Tetragonal RhNiCu from first principles

RhNiCu was built from CoNiCu (P4mm; itself made from Cu by substitution) by replacing Co by Rh.

The geometry is from r2SCAN (our DFT code, 500 eV cutoff) under symmetry constraints. Single-point runs followed with PBEsol+SOC (VASP). Values from the hybrid HSE06 (our DFT code) and PBEsol (our DFT code) follow a separate relaxation.

Computing times, on virtual CPUs of a shared AMD EPYC server
Method | k-points | One run
r2SCAN (our DFT code) | 16×16×4 | 2.8 min on 1 CPU
PBEsol (our DFT code) | 16×16×4 | 1.9 min on 1 CPU
PBEsol+SOC (VASP) | 16×16×4 | not given
r2SCAN (our DFT code, second run) | 16×16×4 | 1.8 min on 1 CPU
HSE06 (our DFT code) | 13×13×3 | 78 s on 12 CPUs
HISS (our DFT code) | 13×13×3 | 89 s on 12 CPUs
One run is the wall time to compute the 6-atom cell from scratch, at fixed geometry with those k-points, plus any analysis of its bands, orbitals and charges, which differs between methods.

r2SCAN tends to overstate a metal's moments. HSE06 tends to make a metal's bands too wide and its moments too large, so a GGA is often nearer to measurement. The density of states is a broadened average over interpolated bands, and can be 20% or more from the value at the Fermi level itself. The spins were started parallel, and another order may lie lower.

The crystal is tetragonal (P4mm). Its primitive cell in fractional coordinates:
a, b, c = 2.612, 2.612, 10.643 Å; α, β, γ = 90°, 90°, 90°
Rh 0.5 0.5 0.1798
Rh 0.5 0.5 0.8263
Ni 0 0 0.345
Ni 0.5 0.5 0.4952
Cu 0 0 0.0019
Cu 0 0 0.6519

At 0 K, r2SCAN finds no imaginary vibration at the zone centre. In r2SCAN it is unstable against its elements.

Formation energy (eV/atom): r2SCAN gives 0.084, PBEsol gives 0.106
Spin moment per atom (μB): r2SCAN gives 0.53, HSE06 gives 0.71, PBEsol gives 0.36, PBEsol+SOC gives 0.36
Volume per atom (Å³): r2SCAN gives 12.11, PBEsol gives 11.90
Bulk modulus (GPa): PBEsol gives 219
Density of states at E_F (states/eV per atom): r2SCAN gives 0.96, HSE06 gives 0.41, PBEsol gives 1.36, PBEsol+SOC gives 1.39
Shear modulus (GPa): PBEsol gives 82
Debye temperature from elasticity (K): PBEsol gives 409

It has no band gap in r2SCAN, and the states at the Fermi level are mainly Rh d and Ni d. It has none in HSE06 or HISS either. The machine-learned potential SevenNet-0 disagrees on the shear modulus, giving 51 GPa.